Relaxed structures: Mg5AgAuZn5

Biaxial strain was applied to Mg5AgAuZn5 in the (010) plane. Positive strain is tensile. Indices refer to the conventional cell of the ordered crystal (Pm). The atoms and the rest of the lattice relaxed, so that the only stress is the imposed one.

Mg5AgAuZn5 (Pm), -0.5% biaxial strain in the (010) plane, relaxed in PBEsol (GPAW):
{"group": "Pm", "cell": {"a": 5.132, "b": 3.019, "c": 13.623, "beta": 90.28}, "sites": [["Ag", "1b", 0.5024, 0.5, 0.0059], ["Au", "1a", 0.004, 0, 0.0021], ["Mg", "1a", 0.0016, 0, 0.6844], ["Mg", "1a", 0.6567, 0, 0.4978], ["Mg", "1b", 0.1525, 0.5, 0.485], ["Mg", "1b", 0.4991, 0.5, 0.6874], ["Mg", "1b", 0.5111, 0.5, 0.3116], ["Zn", "1a", 0.0017, 0, 0.3104], ["Zn", "1a", 0.6635, 0, 0.8523], ["Zn", "1a", 0.68, 0, 0.1548], ["Zn", "1b", 0.1593, 0.5, 0.1567], ["Zn", "1b", 0.1679, 0.5, 0.8514]]}

Mg5AgAuZn5 (Pm), -1% biaxial strain in the (010) plane, relaxed in PBEsol (GPAW):
{"group": "Pm", "cell": {"a": 5.106, "b": 3.041, "c": 13.555, "beta": 90.28}, "sites": [["Ag", "1b", 0.5033, 0.5, 0.0061], ["Au", "1a", 0.0051, 0, 0.0022], ["Mg", "1a", 0.0035, 0, 0.684], ["Mg", "1a", 0.6557, 0, 0.4975], ["Mg", "1b", 0.1512, 0.5, 0.4849], ["Mg", "1b", 0.5009, 0.5, 0.687], ["Mg", "1b", 0.5117, 0.5, 0.3116], ["Zn", "1a", 0.0018, 0, 0.3109], ["Zn", "1a", 0.6631, 0, 0.8522], ["Zn", "1a", 0.6794, 0, 0.1551], ["Zn", "1b", 0.1577, 0.5, 0.1571], ["Zn", "1b", 0.1667, 0.5, 0.8513]]}

Mg5AgAuZn5 (Pm), -1.5% biaxial strain in the (010) plane, relaxed in PBEsol (GPAW):
{"group": "Pm", "cell": {"a": 5.081, "b": 3.061, "c": 13.486, "beta": 90.28}, "sites": [["Ag", "1b", 0.5041, 0.5, 0.0061], ["Au", "1a", 0.0061, 0, 0.0022], ["Mg", "1a", 0.0053, 0, 0.6837], ["Mg", "1a", 0.6543, 0, 0.4974], ["Mg", "1b", 0.1496, 0.5, 0.4851], ["Mg", "1b", 0.5028, 0.5, 0.6867], ["Mg", "1b", 0.5123, 0.5, 0.3117], ["Zn", "1a", 0.0022, 0, 0.3114], ["Zn", "1a", 0.6626, 0, 0.8519], ["Zn", "1a", 0.6787, 0, 0.1553], ["Zn", "1b", 0.1563, 0.5, 0.1574], ["Zn", "1b", 0.1657, 0.5, 0.851]]}

Mg5AgAuZn5 (Pm), -1.5% biaxial strain in the (010) plane, other dimensions held, relaxed in PBEsol (GPAW):
{"group": "Pm", "cell": {"a": 5.081, "b": 2.998, "c": 13.486, "beta": 90.28}, "sites": [["Ag", "1b", 0.5024, 0.5, 0.0055], ["Au", "1a", 0.004, 0, 0.0022], ["Mg", "1a", 0.0023, 0, 0.6833], ["Mg", "1a", 0.6582, 0, 0.4975], ["Mg", "1b", 0.1538, 0.5, 0.486], ["Mg", "1b", 0.4998, 0.5, 0.6856], ["Mg", "1b", 0.5107, 0.5, 0.3129], ["Zn", "1a", 0.001, 0, 0.3123], ["Zn", "1a", 0.663, 0, 0.8506], ["Zn", "1a", 0.678, 0, 0.156], ["Zn", "1b", 0.1593, 0.5, 0.1583], ["Zn", "1b", 0.1676, 0.5, 0.8498]]}
